Relaxed structures: K2TeS3

In K2TeS3, every S atom was replaced by O or Se. Each began in the structure of K2TeS3, and the atoms and the lattice relaxed within its symmetry.

K2TeS3 (Cc), relaxed in LDA (CP2K):
{"group": "Cc", "cell": {"a": 7.423, "b": 12.842, "c": 7.383, "beta": 107.89}, "sites": [["K", "4a", 0.4897, 0.4144, 0.5579], ["K", "4a", 0.4926, 0.2545, 0.058], ["S", "4a", 0.2091, 0.4214, 0.8185], ["S", "4a", 0.2781, 0.0676, 0.8147], ["S", "4a", 0.2802, 0.2217, 0.3441], ["Te", "4a", 0.4717, 0.0738, 0.4838]]}

K2TeO3 (Cc), relaxed in r2SCAN (our DFT code):
{"group": "Cc", "cell": {"a": 6.263, "b": 11.836, "c": 6.694, "beta": 104.95}, "sites": [["K", "4a", 0.4639, 0.2252, 0.9977], ["K", "4a", 0.4776, 0.4226, 0.5585], ["O", "4a", 0.1974, 0.406, 0.8311], ["O", "4a", 0.294, 0.0221, 0.863], ["O", "4a", 0.3089, 0.2192, 0.3464], ["Te", "4a", 0.4796, 0.097, 0.4803]]}

K2TeSe3 (Cc), relaxed in r2SCAN (our DFT code) (doubtful: it relaxed to a cell whose proportions differ from the given one's by over 8%):
{"group": "Cc", "cell": {"a": 7.743, "b": 13.445, "c": 8.518, "beta": 106.78}, "sites": [["K", "4a", 0.0024, 0.2467, 0.4343], ["K", "4a", 0.0071, 0.0846, 0.9357], ["Se", "4a", 0.2242, 0.2746, 0.1623], ["Se", "4a", 0.226, 0.4313, 0.6758], ["Se", "4a", 0.2832, 0.0806, 0.6734], ["Te", "4a", 0.0357, 0.4238, 0.0415]]}

K2TeSe3 (Cc), relaxed in LDA (CP2K):
{"group": "Cc", "cell": {"a": 7.782, "b": 13.404, "c": 7.493, "beta": 108.19}, "sites": [["K", "4a", 0.4859, 0.2531, 0.0585], ["K", "4a", 0.494, 0.4138, 0.5564], ["Se", "4a", 0.2105, 0.4235, 0.8141], ["Se", "4a", 0.2778, 0.2227, 0.3518], ["Se", "4a", 0.2795, 0.0715, 0.8017], ["Te", "4a", 0.4737, 0.0708, 0.4944]]}

K2TeSe3 (Cc), held on the lattice of K2TeS3, relaxed in PBEsol (our DFT code):
{"group": "Cc", "cell": {"a": 7.487, "b": 13.076, "c": 7.715, "beta": 107.21}, "sites": [["K", "4a", 0.0045, 0.0849, 0.9417], ["K", "4a", 0.0153, 0.2421, 0.4326], ["Se", "4a", 0.218, 0.425, 0.6929], ["Se", "4a", 0.2294, 0.2754, 0.1493], ["Se", "4a", 0.2846, 0.0773, 0.6905], ["Te", "4a", 0.0267, 0.4282, 0.0161]]}

K2TeSe3 (Cc), held on the lattice of K2TeS3, relaxed in r2SCAN (our DFT code):
{"group": "Cc", "cell": {"a": 7.444, "b": 13.017, "c": 8.176, "beta": 106.98}, "sites": [["K", "4a", 0.0014, 0.2417, 0.4302], ["K", "4a", 0.0086, 0.0834, 0.9344], ["Se", "4a", 0.2246, 0.4271, 0.6755], ["Se", "4a", 0.2321, 0.2693, 0.1652], ["Se", "4a", 0.2793, 0.0796, 0.6824], ["Te", "4a", 0.0326, 0.4216, 0.0353]]}
